AuAlS2 (Pccm)

This crystal was derived from AuAlS2 (R-3m) by relaxing it anew from a structure of space group Pccm.

The geometry is from r2SCAN+D3(BJ) (VASP, 450 eV cutoff) under symmetry constraints. Single-point runs followed with G0W0@HSE06 (VASP).

Computing times, on virtual CPUs of a shared Intel Xeon server
Method | k-points | One run
r2SCAN+D3(BJ) (VASP) | 5×4×4 | not given
r2SCAN+rVV10 (VASP) | 5×4×4 | not given
TASK (GPAW) | 5×4×4 | 2.4 min on 2 CPUs
DD-r2SCANH (VASP) | 3×2×2 | not given
HSE06+D3(BJ) (VASP) | 3×2×2 | not given
G0W0@HSE06 (VASP) | 3×3×2 | not given
evGW@r2SCAN (VASP) | 3×3×2 | not given
One run is the wall time to compute the 8-atom cell from scratch, at fixed geometry with those k-points, plus any analysis of its bands, orbitals and charges, which differs between methods. One run of DD-r2SCANH (VASP) leaves out the run for its permittivity.

The cell's proportions changed by 23% as it relaxed. The G0W0@HSE06 k-mesh misses a band edge, which was reached by a step of 0.08 eV along the r2SCAN+D3(BJ) bands. The formation energy's elemental references include the S8 molecule. A mobility here is the drift mobility that phonons alone allow, with no impurities, defects or alloy disorder; a Hall mobility can be 0.6 to 2 times that. It is from the Boltzmann equation at the r2SCAN+D3(BJ) geometry, with bands fitted to a separate HSE06 run and spin–orbit coupling added. The phonons and couplings are PBEsol's, as the program for them takes no meta-GGA. The phonons are adjusted to match the speeds of sound and zone-centre vibrations of r2SCAN+D3(BJ) (VASP), and PBEsol's permittivity is lowered by a rule tuned to measured ones. In tests with r2SCAN the mobility was 0.7 to 1.2 times the highest measured one for the purest crystals (Si, Ge, GaAs and InP). Across 33 crystals this ratio was typically 1.3, as it was with PBEsol, and between 0.8 and 5 in four cases out of five. A change of under about 10% can be numerical.

Property | r2SCAN+D3(BJ) | G0W0@HSE06
Band gap (eV) | 1.65 | 2.33
Formation energy (eV/atom) | −0.846 | n/a
Volume per atom (Å³) | 21.98 | n/a
Electron mobility at 300 K (mean over directions), in cm²/(V s) | 286 | n/a

In r2SCAN+D3(BJ) the gap is indirect; the valence edge is mainly Au d; the conduction edge is mainly Au p and Al s. evGW@r2SCAN tends to overestimate gaps. The self-consistent evGW@r2SCAN in the program VASP gives a band gap of 2.29 eV. Local-orbital LDA in the program SIESTA disagrees on the volume per atom, giving 19.90 Å³.

At 0 K, r2SCAN+D3(BJ) finds no imaginary vibration at the zone centre. In r2SCAN+D3(BJ) another structure, of space group R-3m, lies 65 meV/atom lower.

data_AuAlS2
_symmetry_space_group_name_H-M 'Pccm'
_symmetry_Int_Tables_number 49
_cell_length_a 4.538
_cell_length_b 6.481
_cell_length_c 5.98
_cell_angle_alpha 90
_cell_angle_beta 90
_cell_angle_gamma 90
loop_
_atom_site_label
_atom_site_fract_x
_atom_site_fract_y
_atom_site_fract_z
Al1 0 0.5 0.25
S1 0.2609 0.3079 0
Au1 0 0 0